Relaxed structures: Ge

The crystal structure of Ge was changed from P63/mmc to R-3, P43212, β-tin or Ia-3. The composition was held, and the atoms and the lattice relaxed within each structure's symmetry.

Ge (P43212), relaxed in PBEsol (VASP):
{"group": "P4_32_12", "cell": {"a": 5.928, "c": 6.951}, "sites": [["Ge", "4a", 0.0884, 0.0884, 0], ["Ge", "8b", 0.1307, 0.672, 0.0075]]}
